Crystal record: Hf4CoCu (C2/m)

The starting structure is that of Bi2Pd (I4/mmm), with Pd replaced by equal parts of Co and Cu and Bi replaced by Hf in one ordered arrangement.

Method
Structure relaxed by PBE in the program VASP. Relaxed separately: the machine-learned potential MACE-MPA-0.

Computing times, on virtual CPUs of a shared server
Method | k-points | Work | Runs | Total CPU time
PBE (VASP) | 13×7×13 | 6 cells of 6 atoms, relaxed | 21 | 23 h
MACE-MPA-0 | n/a | 6 cells of 6 atoms, relaxed, some with phonons and elastic constants | 48 | 0.4 min
This crystal was computed as one of a series. A total includes any relaxation, mostly from another method's geometry, and further runs for band edges, spin states, other properties or references, whose cells and meshes can differ.

The density of states is a broadened average over interpolated bands, and can be 20% or more from the value at the Fermi level itself. The spins were started parallel, and another order may lie lower. The k-mesh alone can make changes of about 3% in the density of states, so its trend here is hardly resolved.

Structure
The crystal is monoclinic (C2/m). Its primitive cell in extended XYZ format, in Å:
6
Lattice="3.1805 0 0 0 -1.8192 -6.1185 -1.5903 5.6332 0.0018" pbc="T T T"
Co 0 -0.91 -3.059
Cu 0 0 0
Hf 0 2.691 -4.089
Hf 1.59 0.234 -5.022
Hf 0 3.58 -1.095
Hf 1.59 1.123 -2.027

Properties
Formation energy (eV/atom): PBE gives −0.192, MACE-MPA-0 gives −0.192
Spin moment per atom (μB): PBE gives 0.12
Volume per atom (Å³): PBE gives 18.27, MACE-MPA-0 gives 18.28
Bulk modulus (GPa): MACE-MPA-0 gives 118
Density of states at E_F (states/eV per atom): PBE gives 0.77

It has no band gap in PBE, and the states at the Fermi level are mainly Hf d and Co d.

Stability
At 0 K, MACE-MPA-0 finds it unstable, with imaginary vibration at the zone centre (down to 40i cm⁻¹).